Relaxed structures: Sn3Zn3As4

Hydrostatic pressure was applied to Sn3Zn3As4. The atoms and the lattice relaxed at each pressure.

Sn3Zn3As4 (P-42m), unstable to distortion according to a learned potential, relaxed in PBE (VASP):
{"group": "P-42m", "cell": {"a": 6.454, "c": 6.38}, "sites": [["As", "4n", 0.2437, 0.2437, 0.708], ["Sn", "1d", 0.5, 0.5, 0], ["Sn", "2e", 0, 0.5, 0], ["Zn", "1c", 0, 0, 0.5], ["Zn", "2f", 0, 0.5, 0.5]]}

Sn3Zn3As4 (P-42m), at 0.5 GPa, relaxed in PBE (VASP):
{"group": "P-42m", "cell": {"a": 6.431, "c": 6.358}, "sites": [["As", "4n", 0.2439, 0.2439, 0.7076], ["Sn", "1d", 0.5, 0.5, 0], ["Sn", "2e", 0, 0.5, 0], ["Zn", "1c", 0, 0, 0.5], ["Zn", "2f", 0, 0.5, 0.5]]}

Sn3Zn3As4 (P-42m), at 1 GPa, relaxed in PBE (VASP):
{"group": "P-42m", "cell": {"a": 6.41, "c": 6.336}, "sites": [["As", "4n", 0.244, 0.244, 0.7074], ["Sn", "1d", 0.5, 0.5, 0], ["Sn", "2e", 0, 0.5, 0], ["Zn", "1c", 0, 0, 0.5], ["Zn", "2f", 0, 0.5, 0.5]]}

Sn3Zn3As4 (P-42m), at 2 GPa, relaxed in PBE (VASP):
{"group": "P-42m", "cell": {"a": 6.37, "c": 6.296}, "sites": [["As", "4n", 0.2444, 0.2444, 0.7069], ["Sn", "1d", 0.5, 0.5, 0], ["Sn", "2e", 0, 0.5, 0], ["Zn", "1c", 0, 0, 0.5], ["Zn", "2f", 0, 0.5, 0.5]]}
